Relaxed structures: LaGaSc2O6

One point defect at a time was put into LaGaSc2O6: Sc vacancy (site 1 of 2); H interstitial. The perfect cell has 40 atoms. Its lattice was held, and the atoms relaxed.

A neutral Sc vacancy (site 1 of 2) in LaGaSc2O6 (R3), 40-atom cell, spin-polarized, relaxed in PBE:
{"group": "R3", "cell": {"a": 10.956, "c": 14.232}, "sites": [["Ga", "3a", 0, 0, 0.5041], ["Ga", "9b", 0.1712, 0.8221, 0.8324], ["La", "3a", 0, 0, 0.2647], ["La", "9b", 0.1877, 0.809, 0.6112], ["O", "9b", 0.0015, 0.3524, 0.4084], ["O", "9b", 0.0033, 0.8273, 0.7309], ["O", "9b", 0.0057, 0.2116, 0.2378], ["O", "9b", 0.0147, 0.8575, 0.4102], ["O", "9b", 0.018, 0.7134, 0.2389], ["O", "9b", 0.0726, 0.168, 0.8856], ["O", "9b", 0.1597, 0.6798, 0.7494], ["O", "9b", 0.1713, 0.0274, 0.5704], ["Sc", "3a", 0, 0, 0.7856], ["Sc", "9b", 0.0016, 0.4939, 0.0075], ["Sc", "9b", 0.1715, 0.8283, 0.1299]]}

A neutral H interstitial in LaGaSc2O6 (R3), 40-atom cell, spin-polarized, relaxed in PBE:
41
Lattice="-5.4782 4.7441 -3.1628 5.4782 4.7441 -3.1628 0 -4.7441 -6.3257" pbc="T T T"
O -1.101 3.329 -11.524
O -1.809 1.101 -9.705
O 3.692 1.106 -9.726
Sc 0.016 0.114 -9.503
La 0.057 3.768 -9.526
O 2.389 3.368 -9.435
O -1.076 -1.371 -8.373
O 0.881 5.848 -8.139
O -4.772 1.128 -7.866
O 0.747 1.084 -7.858
Sc -2.701 1.749 -7.874
Sc 2.733 1.819 -7.934
O -1.221 3.314 -7.619
O -3.778 3.316 -6.797
O 1.63 3.348 -6.813
H 2.775 -0.551 -6.748
O 2.257 -1.339 -6.414
Ga 0.006 2.356 -6.358
Sc 0.007 -4.616 -6.35
La -0.148 -0.896 -6.283
O 3.679 0.89 -6.308
Ga -5.436 2.342 -6.343
Sc 0.028 6.57 -6.325
O -1.65 1.122 -6.207
O -1.939 5.782 -6.23
O 0.931 1.064 -4.926
La 2.751 3.82 -4.793
Ga -2.728 6.964 -4.847
Sc -2.781 0.127 -4.742
O -0.423 3.346 -4.698
O 5.033 3.318 -4.677
La -2.716 3.696 -4.697
Sc 2.738 0.113 -4.637
O 1.097 5.856 -4.623
O -1.242 -1.441 -4.282
Sc 0.017 1.82 -3.194
O -2.023 1.165 -3.127
O 1.557 3.292 -2.859
O -3.96 3.363 -2.761
Ga -2.715 2.343 -1.592
O 1.108 1.04 -1.516
